Relaxed structures: CaBi2O4

Films of CaBi2O4 were cut with (001), (010) or (110) faces. Each has the bulk's composition, and bare surfaces. Indices refer to the conventional cell of the ordered crystal (C2/m). The in-plane lattice was held at the bulk's, and all atoms relaxed.

CaBi2O4 (C2/m), relaxed in r2SCAN+D3(BJ)-ATM (our DFT code):
{"group": "C2/m", "cell": {"a": 11.154, "b": 3.513, "c": 6.613, "beta": 113.17}, "sites": [["Bi", "4i", 0.2105, 0, 0.227], ["Ca", "2c", 0, 0, 0.5], ["O", "4i", 0.1321, 0.5, 0.4556], ["O", "4i", 0.1844, 0, 0.8246]]}

CaBi2O4 (C2/m), relaxed in vdW-DF-C09 (SIESTA):
{"group": "C2/m", "cell": {"a": 11.139, "b": 3.52, "c": 6.607, "beta": 111.73}, "sites": [["Bi", "4i", 0.211, 0, 0.2286], ["Ca", "2c", 0, 0, 0.5], ["O", "4i", 0.1295, 0.5, 0.4429], ["O", "4i", 0.1747, 0, 0.8244]]}

The (001) surface of CaBi2O4 (C2/m), 12.2 Å film, relaxed in r2SCAN+D3(BJ)-ATM (our DFT code):
14
Lattice="5.8463 -0.0152 0 -1.0466 3.3532 0 0 0 23.0551" pbc="T T F"
O 2.569 2.642 6.518
Bi 1.899 0.593 6.875
O -0.046 1.826 8.23
Ca 3.755 3.012 8.449
O 2.746 0.857 8.789
Bi 0.81 2.093 10.176
O 0.084 0.026 10.46
O 0.038 1.852 12.595
Bi 4.111 3.123 12.879
O 3.222 1.006 14.266
Ca 1.166 2.204 14.606
O 0.167 0.052 14.825
Bi 4.068 1.27 16.18
O 2.352 2.574 16.538

The (001) surface of CaBi2O4 (C2/m), 12.2 Å film, relaxed in vdW-DF-C09 (SIESTA):
14
Lattice="5.8411 -0.0207 0 -1.0488 3.3603 0 0 0 23.0551" pbc="T T F"
O 2.545 2.638 6.47
Bi 1.802 0.562 6.838
O -0.114 1.808 8.13
Ca 3.682 2.993 8.424
O 2.682 0.837 8.834
Bi 0.781 2.088 10.154
O 4.758 3.329 10.447
O 0.154 1.892 12.608
Bi 4.131 3.133 12.901
O 3.279 1.023 14.221
Ca 1.23 2.228 14.631
O 0.234 0.073 14.926
Bi 4.159 1.298 16.217
O 2.367 2.582 16.585

The (010) surface of CaBi2O4 (C2/m), 8.8 Å film, relaxed in HSE06 (our DFT code):
35
Lattice="10.7131 0.0193 0 -1.4659 6.5111 0 0 0 20.0002" pbc="T T F"
Ca 5.357 0.01 6.642
O 8.775 2.039 6.649
O 0.473 4.491 6.649
O 3.428 1.063 6.728
Bi 7.01 3.007 6.653
Bi 2.238 3.524 6.653
O 5.819 5.468 6.728
Bi 8.402 0.022 8.078
O 6.441 1.397 8.107
O 2.806 5.133 8.107
Bi 0.845 6.509 8.078
O 1.467 2.346 8.213
Ca -0.733 3.256 8.211
O 7.78 4.185 8.213
Ca 5.357 0.01 10
O 3.228 0.722 10
O 8.787 2.249 10
Bi 6.957 3.167 10
Bi 2.29 3.364 10
O 0.46 4.282 10
O 6.019 5.808 10
O 1.467 2.346 11.787
Ca -0.733 3.256 11.79
O 7.78 4.185 11.787
Bi 8.402 0.022 11.922
O 6.441 1.397 11.893
O 2.806 5.133 11.893
Bi 0.845 6.509 11.922
O 3.428 1.063 13.272
Bi 7.01 3.007 13.347
Bi 2.238 3.524 13.347
O 5.819 5.468 13.272
Ca 5.357 0.01 13.358
O 8.775 2.039 13.351
O 0.473 4.491 13.351

The (010) surface of CaBi2O4 (C2/m), 8.8 Å film, relaxed in PBEsol (our DFT code):
35
Lattice="10.6685 0 0 -1.4714 6.4159 0 0 0 20.0002" pbc="T T F"
O 8.688 2.025 6.64
O 0.509 4.391 6.64
Ca 5.334 0 6.663
O 3.404 1.085 6.727
Bi 6.905 3.042 6.66
Bi 2.292 3.374 6.66
O 5.793 5.331 6.727
Bi 8.368 0.081 8.094
O 6.36 1.361 8.15
O 2.837 5.055 8.15
Bi 0.829 6.335 8.094
O 1.41 2.245 8.232
Ca -0.736 3.208 8.204
O 7.787 4.17 8.232
Ca 5.334 0 10
O 3.213 0.734 10
O 8.747 2.158 10
Bi 6.9 3.154 10
Bi 2.297 3.262 10
O 0.45 4.258 10
O 5.984 5.682 10
O 1.41 2.245 11.769
Ca -0.736 3.208 11.797
O 7.787 4.17 11.769
Bi 8.368 0.081 11.906
O 6.36 1.361 11.851
O 2.837 5.055 11.851
Bi 0.829 6.335 11.906
Ca 5.334 0 13.337
O 3.404 1.085 13.273
Bi 6.905 3.042 13.34
Bi 2.292 3.374 13.34
O 5.793 5.331 13.273
O 8.688 2.025 13.36
O 0.509 4.391 13.36

The (010) surface of CaBi2O4 (C2/m), 8.8 Å film, relaxed in r2SCAN (our DFT code):
35
Lattice="10.6116 0.0218 0 -1.4505 6.4925 0 0 0 20.0002" pbc="T T F"
Ca 5.306 0.011 6.631
O 8.68 2.047 6.634
Bi 6.902 3.028 6.646
Bi 2.259 3.486 6.646
O 0.481 4.467 6.634
O 3.374 1.078 6.717
O 5.787 5.437 6.717
Bi 8.353 0.045 8.081
O 6.359 1.38 8.125
O 2.802 5.134 8.125
Bi 0.809 6.469 8.081
O 1.449 2.33 8.222
Ca -0.725 3.246 8.212
O 7.712 4.184 8.222
Ca 5.306 0.011 10
O 3.175 0.739 10
O 8.696 2.22 10
Bi 6.852 3.169 10
Bi 2.309 3.345 10
O 0.465 4.294 10
O 5.986 5.776 10
O 1.449 2.33 11.779
Ca -0.725 3.246 11.788
O 7.712 4.184 11.779
Bi 8.353 0.045 11.919
O 6.359 1.38 11.875
O 2.802 5.134 11.875
Bi 0.809 6.469 11.919
O 3.374 1.078 13.283
O 5.787 5.437 13.283
Ca 5.306 0.011 13.369
O 8.68 2.047 13.366
Bi 6.902 3.028 13.354
Bi 2.259 3.486 13.354
O 0.481 4.467 13.366

The (010) surface of CaBi2O4 (C2/m), 8.8 Å film, relaxed in r2SCAN+D3(BJ)-ATM (our DFT code):
35
Lattice="10.4932 0.0362 0 -1.4255 6.458 0 0 0 20.0002" pbc="T T F"
Ca 5.247 0.018 6.625
O 8.587 2.054 6.63
Bi 6.807 3.039 6.646
Bi 2.261 3.455 6.646
O 0.48 4.441 6.63
O 3.311 1.077 6.704
O 5.757 5.418 6.704
Bi 8.28 0.074 8.085
O 6.281 1.376 8.132
O 2.787 5.118 8.132
Bi 0.787 6.42 8.085
O 1.444 2.322 8.233
Ca -0.713 3.229 8.221
O 7.624 4.172 8.233
Ca 5.247 0.018 10
O 3.122 0.748 10
O 8.591 2.206 10
Bi 6.747 3.173 10
Bi 2.321 3.321 10
O 0.477 4.288 10
O 5.945 5.746 10
O 1.444 2.322 11.767
Ca -0.713 3.229 11.779
O 7.624 4.172 11.767
Bi 8.28 0.074 11.915
O 6.281 1.376 11.869
O 2.787 5.118 11.869
Bi 0.787 6.42 11.915
O 3.311 1.077 13.296
O 5.757 5.418 13.296
Ca 5.247 0.018 13.375
O 8.587 2.054 13.37
Bi 6.807 3.039 13.354
Bi 2.261 3.455 13.354
O 0.48 4.441 13.37

The (010) surface of CaBi2O4 (C2/m), 8.8 Å film, relaxed in vdW-DF-C09 (SIESTA):
35
Lattice="10.641 -0.0613 0 -1.5049 6.4331 0 0 0 20.0002" pbc="T T F"
O 8.665 1.976 6.608
Bi 6.85 3.063 6.61
Bi 2.286 3.309 6.61
O 0.471 4.396 6.608
Ca 5.32 -0.031 6.663
O 3.392 1.107 6.695
O 5.744 5.265 6.695
Bi 8.372 0.077 8.112
Bi 0.765 6.295 8.112
O 6.311 1.321 8.177
O 1.343 2.203 8.242
Ca -0.752 3.217 8.207
O 7.793 4.169 8.242
O 2.825 5.051 8.177
Ca 5.32 -0.031 10
O 3.221 0.782 10
O 8.717 2.032 10
Bi 6.817 3.127 10
Bi 2.319 3.245 10
O 0.419 4.34 10
O 5.915 5.59 10
O 6.311 1.321 11.824
O 1.343 2.203 11.758
Ca -0.752 3.217 11.793
O 7.793 4.169 11.758
O 2.825 5.051 11.824
Bi 8.372 0.077 11.888
Bi 0.765 6.295 11.888
Ca 5.32 -0.031 13.337
O 3.392 1.107 13.306
O 5.744 5.265 13.306
O 8.665 1.976 13.393
Bi 6.85 3.063 13.39
Bi 2.286 3.309 13.39
O 0.471 4.396 13.393

The (110) surface of CaBi2O4 (C2/m), 13.3 Å film, relaxed in HSE06 (our DFT code):
28
Lattice="6.6741 -0.0252 0 -2.149 5.523 0 0 0 25.4007" pbc="T T F"
O 2.137 0.88 6.627
Bi 3.427 2.338 7.212
O -0.706 2.923 7.458
Ca 0.651 4.624 7.84
Bi 0.208 1.285 8.19
O 4.37 0.814 8.37
O 1.925 2.758 8.73
O 0.212 5.229 10.003
O -0.219 1.564 10.387
Bi 3.854 1.155 10.511
Ca 1.189 3.318 11.033
O 2.558 5.104 11.6
Bi -1.529 5.501 11.584
O 2 1.443 12.242
O 0.397 3.965 13.159
O 6.514 0.279 13.801
Bi 1.778 5.43 13.816
Ca 1.208 2.09 14.368
Bi -1.457 4.254 14.89
O 2.616 3.844 15.014
O 2.186 0.179 15.398
O 0.473 2.65 16.671
O 4.702 4.569 17.03
Bi 2.189 4.123 17.211
Ca 1.746 0.784 17.561
O 3.103 2.486 17.943
Bi -1.029 3.07 18.188
O 0.261 4.528 18.774

The (110) surface of CaBi2O4 (C2/m), 13.3 Å film, relaxed in PBEsol (our DFT code):
28
Lattice="6.5825 0 0 -2.0988 5.4859 0 0 0 25.4007" pbc="T T F"
O 2.119 0.824 6.643
Bi 3.454 2.3 7.201
O -0.684 2.855 7.462
Ca 0.704 4.536 7.848
Bi 0.258 1.199 8.224
O 4.384 0.723 8.343
O 1.982 2.72 8.788
O 0.226 5.158 9.971
O -0.225 1.556 10.418
Bi 3.827 1.159 10.479
Ca 1.194 3.281 11.039
O 2.571 5.041 11.61
Bi -1.482 5.417 11.629
O 2.032 1.438 12.266
O 0.353 3.951 13.134
O 6.397 0.348 13.791
Bi 1.768 5.458 13.772
Ca 1.191 2.108 14.361
Bi -1.442 4.23 14.922
O 2.61 3.833 14.983
O 2.158 0.23 15.43
O 0.403 2.669 16.613
O 4.583 4.666 17.057
Bi 2.127 4.19 17.177
Ca 1.681 0.853 17.553
O 3.069 2.534 17.939
Bi -1.069 3.089 18.2
O 0.266 4.565 18.757

The (110) surface of CaBi2O4 (C2/m), 13.3 Å film, relaxed in r2SCAN (our DFT code):
28
Lattice="6.6524 -0.0356 0 -2.1508 5.4827 0 0 0 25.4007" pbc="T T F"
O 2.168 0.887 6.616
Bi 3.459 2.36 7.209
O -0.675 2.895 7.437
Ca 0.692 4.59 7.832
Bi 0.233 1.241 8.188
O 4.399 0.807 8.367
O 1.958 2.744 8.761
O 0.219 5.194 9.983
O -0.216 1.55 10.382
Bi 3.862 1.181 10.507
Ca 1.194 3.291 11.03
O 2.555 5.072 11.615
Bi -1.53 5.421 11.589
O 2.007 1.425 12.255
O 0.374 3.937 13.146
O 6.479 0.255 13.785
Bi 1.76 5.423 13.811
Ca 1.187 2.07 14.371
Bi -1.481 4.181 14.894
O 2.597 3.812 15.018
O 2.162 0.167 15.418
O 0.423 2.618 16.64
O 4.635 4.519 17.033
Bi 2.148 4.121 17.213
Ca 1.689 0.772 17.569
O 3.056 2.466 17.964
Bi -1.078 3.002 18.191
O 0.213 4.475 18.784

The (110) surface of CaBi2O4 (C2/m), 13.3 Å film, relaxed in r2SCAN+D3(BJ)-ATM (our DFT code):
28
Lattice="6.6132 -0.0514 0 -2.1514 5.4366 0 0 0 25.4007" pbc="T T F"
O 2.195 0.889 6.612
Bi 3.476 2.365 7.218
O -0.644 2.861 7.415
Ca 0.712 4.552 7.835
Bi 0.26 1.212 8.193
O 4.401 0.806 8.382
O 1.968 2.718 8.779
O 0.217 5.154 9.979
O -0.209 1.531 10.378
Bi 3.857 1.191 10.511
Ca 1.191 3.26 11.033
O 2.536 5.033 11.627
Bi -1.53 5.351 11.592
O 2.002 1.405 12.264
O 0.352 3.901 13.137
O 6.431 0.221 13.774
Bi 1.732 5.392 13.808
Ca 1.163 2.045 14.368
Bi -1.503 4.115 14.89
O 2.563 3.775 15.023
O 2.137 0.152 15.421
O 0.386 2.587 16.622
O 4.566 4.448 17.018
Bi 2.094 4.093 17.207
Ca 1.642 0.754 17.566
O 2.998 2.445 17.986
Bi -1.122 2.941 18.182
O 0.159 4.416 18.789

The (110) surface of CaBi2O4 (C2/m), 13.3 Å film, relaxed in vdW-DF-C09 (SIESTA):
28
Lattice="6.6068 0.0272 0 -2.0842 5.4563 0 0 0 25.4007" pbc="T T F"
O 2.162 0.779 6.597
Bi 3.564 2.286 7.127
O -0.666 2.82 7.451
Ca 0.804 4.463 7.81
Bi 0.336 1.116 8.241
O 4.487 0.637 8.287
O 2.085 2.686 8.816
O 0.226 5.119 9.907
Bi 3.852 1.194 10.424
O -0.235 1.574 10.436
Ca 1.208 3.266 11.036
O 2.618 4.986 11.607
Bi -1.468 5.341 11.66
O 2.109 1.444 12.277
O 0.306 3.934 13.123
Bi 3.884 0.037 13.741
O 6.404 0.42 13.793
Ca 1.207 2.112 14.365
O 2.651 3.804 14.964
Bi -1.437 4.185 14.977
O 2.19 0.259 15.493
O 0.33 2.692 16.585
O 4.536 4.769 17.114
Bi 2.08 4.262 17.16
Ca 1.612 0.915 17.59
O 3.081 2.558 17.95
Bi -1.148 3.092 18.274
O 0.254 4.599 18.803
